Relaxed structures: Bi2Pd

Films of Bi2Pd with (010) faces were cut to different thicknesses. Each has the bulk's composition, and bare surfaces. The in-plane lattice was held at the bulk's, and all atoms relaxed.

Bi2Pd (C2/m), relaxed in PBE:
{"group": "C2/m", "cell": {"a": 12.939, "b": 4.342, "c": 5.735, "beta": 102.81}, "sites": [["Bi", "4i", 0.0737, 0.5, 0.7944], ["Bi", "4i", 0.1585, 0, 0.3152], ["Pd", "4i", 0.2235, 0, 0.8317]]}

The (010) surface of Bi2Pd (C2/m), 4.3 Å film, relaxed in PBE:
12
Lattice="12.9379 -0.0002 0 -1.2709 5.5927 0 0 0 15.1708" pbc="T T F"
Bi 0.462 1.58 5.978
Bi 11.205 4.012 5.978
Pd 3.842 0.525 7.103
Bi 7.574 1.832 7.066
Bi 4.093 3.76 7.066
Pd 7.825 5.068 7.103
Bi 11.198 0.964 8.105
Pd 1.991 2.272 8.068
Pd 9.676 3.321 8.068
Bi 0.47 4.629 8.105
Bi 5.371 1.216 9.193
Bi 6.296 4.376 9.193

The (010) surface of Bi2Pd (C2/m), 6.5 Å film, relaxed in PBE:
18
Lattice="12.9379 -0.0002 0 -1.2709 5.5927 0 0 0 17.3417" pbc="T T F"
Bi 0.695 1.435 5.985
Bi 10.972 4.158 5.985
Pd 3.146 0.438 7.004
Pd 8.521 5.154 7.004
Bi 8.384 2.016 7.091
Bi 3.283 3.576 7.091
Bi 5.311 1.096 8.671
Bi 11.513 1.091 8.671
Pd 1.421 1.957 8.671
Pd 10.246 3.635 8.671
Bi 0.154 4.502 8.671
Bi 6.356 4.497 8.671
Pd 3.146 0.438 10.337
Bi 8.384 2.016 10.251
Bi 3.283 3.576 10.251
Pd 8.521 5.154 10.337
Bi 0.695 1.435 11.357
Bi 10.972 4.158 11.357

The (010) surface of Bi2Pd (C2/m), 8.7 Å film, relaxed in PBE:
24
Lattice="12.9379 -0.0002 0 -1.2709 5.5927 0 0 0 19.5125" pbc="T T F"
Bi 8.595 2.125 6.382
Bi 3.072 3.467 6.382
Bi 0.538 1.604 6.543
Bi 11.129 3.988 6.543
Pd 3.155 0.351 6.718
Pd 8.512 5.242 6.718
Bi 5.138 1.26 8.447
Bi 6.529 4.333 8.447
Pd 2.3 2.166 8.76
Pd 9.367 3.426 8.76
Bi 10.885 0.987 8.869
Bi 0.782 4.605 8.869
Bi 7.887 1.809 10.643
Bi 3.78 3.784 10.643
Pd 3.534 0.63 10.753
Pd 8.133 4.963 10.753
Bi 0.696 1.536 11.065
Bi 10.971 4.056 11.065
Pd 2.679 2.445 12.794
Pd 8.988 3.147 12.794
Bi 5.296 1.192 12.97
Bi 6.372 4.401 12.97
Bi 10.177 0.671 13.131
Bi 1.49 4.922 13.131
